Relaxed structures: BaO

In BaO, every Ba atom was replaced by Sr or Pb. Each began in the structure of BaO, and the atoms and the lattice relaxed within its symmetry.

BaO (P63/mmc), relaxed in PBE+D3(BJ) (Quantum ESPRESSO):
{"group": "P6_3/mmc", "cell": {"a": 3.79, "c": 6.607}, "sites": [["Ba", "2c", "1/3", "2/3", 0.25], ["O", "2a", 0, 0, 0]]}

BaO (P63/mmc), relaxed in r2SCAN (GPAW):
{"group": "P6_3/mmc", "cell": {"a": 3.81, "c": 6.645}, "sites": [["Ba", "2c", "1/3", "2/3", 0.25], ["O", "2a", 0, 0, 0]]}

BaO (P63/mmc), relaxed in optB88-vdW (SIESTA):
{"group": "P6_3/mmc", "cell": {"a": 3.805, "c": 6.648}, "sites": [["Ba", "2c", "1/3", "2/3", 0.25], ["O", "2a", 0, 0, 0]]}

SrO (P63/mmc), relaxed in PBEsol (VASP):
{"group": "P6_3/mmc", "cell": {"a": 3.531, "c": 6.168}, "sites": [["O", "2a", 0, 0, 0], ["Sr", "2c", "1/3", "2/3", 0.25]]}

SrO (P63/mmc), relaxed in PBE+D3(BJ) (Quantum ESPRESSO):
{"group": "P6_3/mmc", "cell": {"a": 3.536, "c": 6.188}, "sites": [["O", "2a", 0, 0, 0], ["Sr", "2c", "1/3", "2/3", 0.25]]}

SrO (P63/mmc), relaxed in optB88-vdW (SIESTA):
{"group": "P6_3/mmc", "cell": {"a": 3.561, "c": 6.223}, "sites": [["O", "2a", 0, 0, 0], ["Sr", "2c", "1/3", "2/3", 0.25]]}

PbO (P63/mmc), unstable to distortion according to a learned potential, relaxed in PBE+D3(BJ) (Quantum ESPRESSO):
{"group": "P6_3/mmc", "cell": {"a": 3.579, "c": 6.317}, "sites": [["O", "2a", 0, 0, 0], ["Pb", "2c", "1/3", "2/3", 0.25]]}

PbO (P63/mmc), unstable to distortion according to a learned potential, relaxed in optB88-vdW (SIESTA):
{"group": "P6_3/mmc", "cell": {"a": 3.632, "c": 6.364}, "sites": [["O", "2a", 0, 0, 0], ["Pb", "2c", "1/3", "2/3", 0.25]]}

SrO (P63/mmc), held on the lattice of BaO, relaxed in PBEsol (VASP):
{"group": "P6_3/mmc", "cell": {"a": 3.746, "c": 6.538}, "sites": [["O", "2a", 0, 0, 0], ["Sr", "2c", "1/3", "2/3", 0.25]]}

SrO (P63/mmc), held on the lattice of BaO, relaxed in PBE+D3(BJ) (Quantum ESPRESSO):
{"group": "P6_3/mmc", "cell": {"a": 3.79, "c": 6.607}, "sites": [["O", "2a", 0, 0, 0], ["Sr", "2c", "1/3", "2/3", 0.25]]}

SrO (P63/mmc), held on the lattice of BaO, relaxed in r2SCAN (GPAW):
{"group": "P6_3/mmc", "cell": {"a": 3.81, "c": 6.645}, "sites": [["O", "2a", 0, 0, 0], ["Sr", "2c", "1/3", "2/3", 0.25]]}

SrO (P63/mmc), held on the lattice of BaO, relaxed in optB88-vdW (SIESTA):
{"group": "P6_3/mmc", "cell": {"a": 3.805, "c": 6.648}, "sites": [["O", "2a", 0, 0, 0], ["Sr", "2c", "1/3", "2/3", 0.25]]}
